Relaxed structures: Ti3MoRu3Co

Biaxial strain was applied to Ti3MoRu3Co in the (100) plane. Positive strain is tensile. The atoms and the rest of the lattice relaxed, so that the only stress is the imposed one.

Ti3MoRu3Co (P4mm), spin-polarized, unstable to distortion according to a learned potential, relaxed in HSEsol (doubtful):
{"group": "P4mm", "cell": {"a": 3.018, "c": 12.123}, "sites": [["Co", "1b", 0.5, 0.5, 0.6216], ["Mo", "1a", 0, 0, 0.7437], ["Ru", "1b", 0.5, 0.5, 0.125], ["Ru", "1b", 0.5, 0.5, 0.3762], ["Ru", "1b", 0.5, 0.5, 0.8775], ["Ti", "1a", 0, 0, 0.0008], ["Ti", "1a", 0, 0, 0.2521], ["Ti", "1a", 0, 0, 0.5032]]}

Ti3MoRu3Co (P4mm), +1% biaxial strain in the (100) plane, spin-polarized, relaxed in PBEsol:
{"group": "Pmm2", "cell": {"a": 2.985, "b": 3.04, "c": 12.361}, "sites": [["Co", "1d", 0.5, 0.5, 0.6151], ["Mo", "1a", 0, 0, 0.7448], ["Ru", "1d", 0.5, 0.5, 0.1261], ["Ru", "1d", 0.5, 0.5, 0.3771], ["Ru", "1d", 0.5, 0.5, 0.8788], ["Ti", "1a", 0, 0, 0.0026], ["Ti", "1a", 0, 0, 0.2527], ["Ti", "1a", 0, 0, 0.5029]]}

Ti3MoRu3Co (P4mm), +1% biaxial strain in the (100) plane, spin-polarized, relaxed in HSEsol (doubtful):
{"group": "Pmm2", "cell": {"a": 2.998, "b": 3.048, "c": 12.248}, "sites": [["Co", "1d", 0.5, 0.5, 0.6216], ["Mo", "1a", 0, 0, 0.7441], ["Ru", "1d", 0.5, 0.5, 0.125], ["Ru", "1d", 0.5, 0.5, 0.3758], ["Ru", "1d", 0.5, 0.5, 0.8779], ["Ti", "1a", 0, 0, 0.0011], ["Ti", "1a", 0, 0, 0.2518], ["Ti", "1a", 0, 0, 0.5026]]}

Ti3MoRu3Co (P4mm), +1% biaxial strain in the (100) plane, spin-polarized, relaxed in HSE06 (doubtful):
{"group": "Pmm2", "cell": {"a": 3.02, "b": 3.07, "c": 12.347}, "sites": [["Co", "1d", 0.5, 0.5, 0.6219], ["Mo", "1a", 0, 0, 0.7446], ["Ru", "1d", 0.5, 0.5, 0.1251], ["Ru", "1d", 0.5, 0.5, 0.3756], ["Ru", "1d", 0.5, 0.5, 0.8781], ["Ti", "1a", 0, 0, 0.0012], ["Ti", "1a", 0, 0, 0.2516], ["Ti", "1a", 0, 0, 0.502]]}

Ti3MoRu3Co (P4mm), +2% biaxial strain in the (100) plane, spin-polarized, relaxed in PBEsol:
{"group": "Pmm2", "cell": {"a": 2.963, "b": 3.07, "c": 12.483}, "sites": [["Co", "1d", 0.5, 0.5, 0.6147], ["Mo", "1a", 0, 0, 0.7452], ["Ru", "1d", 0.5, 0.5, 0.1262], ["Ru", "1d", 0.5, 0.5, 0.3768], ["Ru", "1d", 0.5, 0.5, 0.8792], ["Ti", "1a", 0, 0, 0.0029], ["Ti", "1a", 0, 0, 0.2526], ["Ti", "1a", 0, 0, 0.5024]]}

Ti3MoRu3Co (P4mm), +3% biaxial strain in the (100) plane, spin-polarized, relaxed in PBEsol:
{"group": "Pmm2", "cell": {"a": 2.943, "b": 3.1, "c": 12.606}, "sites": [["Co", "1d", 0.5, 0.5, 0.6146], ["Mo", "1a", 0, 0, 0.7457], ["Ru", "1d", 0.5, 0.5, 0.1262], ["Ru", "1d", 0.5, 0.5, 0.3765], ["Ru", "1d", 0.5, 0.5, 0.8795], ["Ti", "1a", 0, 0, 0.0032], ["Ti", "1a", 0, 0, 0.2525], ["Ti", "1a", 0, 0, 0.5018]]}

Ti3MoRu3Co (P4mm), +3% biaxial strain in the (100) plane, spin-polarized, relaxed in HSEsol (doubtful):
{"group": "Pmm2", "cell": {"a": 2.962, "b": 3.108, "c": 12.491}, "sites": [["Co", "1d", 0.5, 0.5, 0.6219], ["Mo", "1a", 0, 0, 0.7453], ["Ru", "1d", 0.5, 0.5, 0.125], ["Ru", "1d", 0.5, 0.5, 0.3752], ["Ru", "1d", 0.5, 0.5, 0.8785], ["Ti", "1a", 0, 0, 0.0016], ["Ti", "1a", 0, 0, 0.2513], ["Ti", "1a", 0, 0, 0.5011]]}

Ti3MoRu3Co (P4mm), +3% biaxial strain in the (100) plane, spin-polarized, relaxed in HSE06 (doubtful):
{"group": "Pmm2", "cell": {"a": 2.985, "b": 3.131, "c": 12.592}, "sites": [["Co", "1d", 0.5, 0.5, 0.6222], ["Mo", "1a", 0, 0, 0.7458], ["Ru", "1d", 0.5, 0.5, 0.1251], ["Ru", "1d", 0.5, 0.5, 0.3749], ["Ru", "1d", 0.5, 0.5, 0.8789], ["Ti", "1a", 0, 0, 0.0017], ["Ti", "1a", 0, 0, 0.251], ["Ti", "1a", 0, 0, 0.5004]]}

Ti3MoRu3Co (P4mm), +3% biaxial strain in the (100) plane, other dimensions held, spin-polarized, relaxed in PBEsol:
{"group": "Pmm2", "cell": {"a": 3.01, "b": 3.1, "c": 12.606}, "sites": [["Co", "1d", 0.5, 0.5, 0.6167], ["Mo", "1a", 0, 0, 0.7457], ["Ru", "1d", 0.5, 0.5, 0.1256], ["Ru", "1d", 0.5, 0.5, 0.3765], ["Ru", "1d", 0.5, 0.5, 0.8784], ["Ti", "1a", 0, 0, 0.0027], ["Ti", "1a", 0, 0, 0.2524], ["Ti", "1a", 0, 0, 0.502]]}

Ti3MoRu3Co (P4mm), +3% biaxial strain in the (100) plane, other dimensions held, spin-polarized, relaxed in HSEsol (doubtful):
{"group": "Pmm2", "cell": {"a": 3.017, "b": 3.108, "c": 12.491}, "sites": [["Co", "1d", 0.5, 0.5, 0.6227], ["Mo", "1a", 0, 0, 0.7453], ["Ru", "1d", 0.5, 0.5, 0.1248], ["Ru", "1d", 0.5, 0.5, 0.3752], ["Ru", "1d", 0.5, 0.5, 0.8782], ["Ti", "1a", 0, 0, 0.0014], ["Ti", "1a", 0, 0, 0.2512], ["Ti", "1a", 0, 0, 0.5012]]}

Ti3MoRu3Co (P4mm), +3% biaxial strain in the (100) plane, other dimensions held, spin-polarized, relaxed in HSE06 (doubtful):
{"group": "Pmm2", "cell": {"a": 3.04, "b": 3.131, "c": 12.592}, "sites": [["Co", "1d", 0.5, 0.5, 0.6229], ["Mo", "1a", 0, 0, 0.7458], ["Ru", "1d", 0.5, 0.5, 0.1249], ["Ru", "1d", 0.5, 0.5, 0.3749], ["Ru", "1d", 0.5, 0.5, 0.8786], ["Ti", "1a", 0, 0, 0.0016], ["Ti", "1a", 0, 0, 0.2509], ["Ti", "1a", 0, 0, 0.5005]]}
